Crystal record: Ir2RhP3I5Cl (Cm)

Ir2RhP3I5Cl was modelled from RhPCl2 (P3m1) by replacing 83.3% of the Cl by I in an ordered pattern, then replacing 66.7% of the Rh by Ir in an ordered pattern.

Our DFT code relaxed the cell in r2SCAN+D3(BJ), with our DFT code's soft PAW datasets, plane waves to 500 eV, Gaussian smearing of 0.02 eV. That geometry also served for the hybrid HISS (our DFT code). A copy was also relaxed with the hybrid HSE06+D3(BJ) (VASP) and rVV10 (our DFT code).

Computing times, on virtual CPUs of a shared AMD EPYC server
Method | k-points | One run
r2SCAN+D3(BJ) (our DFT code) | 4×4×3 | 1.7 min on 1 CPU
rVV10 (our DFT code) | 4×4×3 | 65 s on 1 CPU
r2SCAN+rVV10 (VASP) | 4×4×3 | not given
HISS (our DFT code) | 2×2×2 | 81 s on 1 CPU
HSE06+D3(BJ) (VASP) | 3×3×2 | not given
One run is the wall time to compute the 12-atom cell from scratch, at fixed geometry with those k-points, plus any analysis of its bands, orbitals and charges, which differs between methods. Semilocal runs correct the energies, forces and stresses of HSE06+D3(BJ) (VASP) for a coarse k-mesh, and a single run's time leaves them out.

Spin-orbit coupling is left out of the properties listed below, though the crystal holds I and Ir. The formation energy's elemental references include the I2 molecule and orthorhombic P. HSE06+D3(BJ) (VASP): In tests on layered crystals, this functional made a layer's own lattice about 1% too small, and put the layers about 3% too close. HISS is a doubly range-separated hybrid on PBE, with exact exchange only at middle range. The HSE06+D3(BJ) k-mesh is coarse, which can put its gap about 0.1 eV off.

Band gap (eV): r2SCAN+D3(BJ) gives 0.23, HSE06+D3(BJ) gives 0.77, rVV10 gives 0.00, HISS gives 1.05
Formation energy (eV/atom): r2SCAN+D3(BJ) gives −0.516, HSE06+D3(BJ) gives −0.601, rVV10 gives −0.503
Volume per atom (Å³): r2SCAN+D3(BJ) gives 24.87, HSE06+D3(BJ) gives 23.63, rVV10 gives 25.74
Bulk modulus (GPa): rVV10 gives 42
Shear modulus (GPa): rVV10 gives 18

The r2SCAN+D3(BJ) gap is so narrow that the bands may be crossed or inverted.

At 0 K, r2SCAN+D3(BJ) finds no imaginary vibration at the zone centre.

Monoclinic, Cm (No. 8), with a = 6.392 Å, b = 11.065 Å, c = 8.438 Å, β = 90.1°
P 4b (0.332, 0.3309, 0.886), 2a (0.334, 0, 0.885)
I 4b (0.332, 0.3333, 0.601), 2a (0.332, 0, 0.600), 4b (0, 0.3322, 0.215)
Cl 2a (0.004, 0, 0.177)
Ir 4b (0.166, 0.1655, 0.001)
Rh 2a (0.669, 0, 0.001)